Relaxed structures: C

Biaxial strain was applied to pure C in the (0001) plane. Positive strain is tensile. The atoms and the rest of the lattice relaxed, so that the only stress is the imposed one.

C (R-3m), -1.6% biaxial strain in the (0001) plane, relaxed in rev-vdW-DF2 (VASP):
{"group": "R-3m", "cell": {"a": 2.426, "c": 20.459}, "sites": [["C", "6c", 0, 0, 0.0809], ["C", "6c", 0, 0, 0.2524]]}

C (R-3m), -0.8% biaxial strain in the (0001) plane, relaxed in rev-vdW-DF2 (VASP):
{"group": "R-3m", "cell": {"a": 2.446, "c": 20.505}, "sites": [["C", "6c", 0, 0, 0.0809], ["C", "6c", 0, 0, 0.2524]]}

C (R-3m), +0.8% biaxial strain in the (0001) plane, relaxed in rev-vdW-DF2 (VASP):
{"group": "R-3m", "cell": {"a": 2.485, "c": 20.588}, "sites": [["C", "6c", 0, 0, 0.0808], ["C", "6c", 0, 0, 0.2525]]}

C (R-3m), +1.6% biaxial strain in the (0001) plane, relaxed in rev-vdW-DF2 (VASP):
{"group": "R-3m", "cell": {"a": 2.505, "c": 20.623}, "sites": [["C", "6c", 0, 0, 0.0807], ["C", "6c", 0, 0, 0.2526]]}

C (R-3m), +1.6% biaxial strain in the (0001) plane, other dimensions held, relaxed in rev-vdW-DF2 (VASP):
{"group": "R-3m", "cell": {"a": 2.505, "c": 20.546}, "sites": [["C", "6c", 0, 0, 0.0807], ["C", "6c", 0, 0, 0.2526]]}
